Relaxed structures: YPd2Zn

The crystal structure of YPd2Zn was changed from Pmma to R-3m or P63/mmc. The composition was held, and the atoms and the lattice relaxed within each structure's symmetry.

YPd2Zn (Pmma), relaxed in rMS-RPBEl (VASP):
{"group": "Pmma", "cell": {"a": 5.446, "b": 4.326, "c": 6.439}, "sites": [["Pd", "2b", 0, 0.5, 0], ["Pd", "2e", 0.25, 0, 0.1715], ["Y", "2e", 0.25, 0, 0.7169], ["Zn", "2f", 0.25, 0.5, 0.3635]]}

YPd2Zn (R-3m), relaxed in PBEsol (VASP):
{"group": "R-3m", "cell": {"a": 4.36, "c": 13.156}, "sites": [["Pd", "6c", 0, 0, 0.2175], ["Y", "3a", 0, 0, 0], ["Zn", "3b", 0, 0, 0.5]]}

YPd2Zn (R-3m), relaxed in rMS-RPBEl (VASP):
{"group": "R-3m", "cell": {"a": 4.392, "c": 13.519}, "sites": [["Pd", "6c", 0, 0, 0.2142], ["Y", "3a", 0, 0, 0], ["Zn", "3b", 0, 0, 0.5]]}

YPd2Zn (P63/mmc), relaxed in PBEsol (VASP):
{"group": "P6_3/mmc", "cell": {"a": 4.342, "c": 8.839}, "sites": [["Pd", "4f", "1/3", "2/3", 0.5816], ["Y", "2c", "1/3", "2/3", 0.25], ["Zn", "2a", 0, 0, 0]]}

YPd2Zn (P63/mmc), relaxed in rMS-RPBEl (VASP):
{"group": "P6_3/mmc", "cell": {"a": 4.38, "c": 8.954}, "sites": [["Pd", "4f", "1/3", "2/3", 0.58], ["Y", "2c", "1/3", "2/3", 0.25], ["Zn", "2a", 0, 0, 0]]}
